Relaxed structures: Li2CuAl3O6

In Li2CuAl3O6, every Cu atom was replaced by Ag or Au. Each began in the structure of Li2CuAl3O6, and the atoms and the lattice relaxed within its symmetry.

Li2AgAl3O6 (C2/m), relaxed in PW91 (SIESTA):
{"group": "C2/m", "cell": {"a": 10.684, "b": 2.886, "c": 8.558, "beta": 119.4}, "sites": [["Ag", "2c", 0, 0, 0.5], ["Al", "2a", 0, 0, 0], ["Al", "4i", 0.1638, 0.5, 0.3281], ["Li", "4i", 0.1718, 0.5, 0.8394], ["O", "4i", 0.0202, 0, 0.2333], ["O", "4i", 0.1457, 0.5, 0.0877], ["O", "4i", 0.2033, 0.5, 0.5836]]}

Li2AuAl3O6 (C2/m), relaxed in PW91 (SIESTA):
{"group": "C2/m", "cell": {"a": 14.308, "b": 2.923, "c": 6.684, "beta": 113.99}, "sites": [["Al", "2a", 0, 0, 0], ["Al", "4i", 0.1735, 0.5, 0.3257], ["Au", "2c", 0, 0, 0.5], ["Li", "4i", 0.1517, 0.5, 0.8047], ["O", "4i", 0.0792, 0, 0.31], ["O", "4i", 0.0941, 0.5, 0.0104], ["O", "4i", 0.2357, 0.5, 0.6501]]}
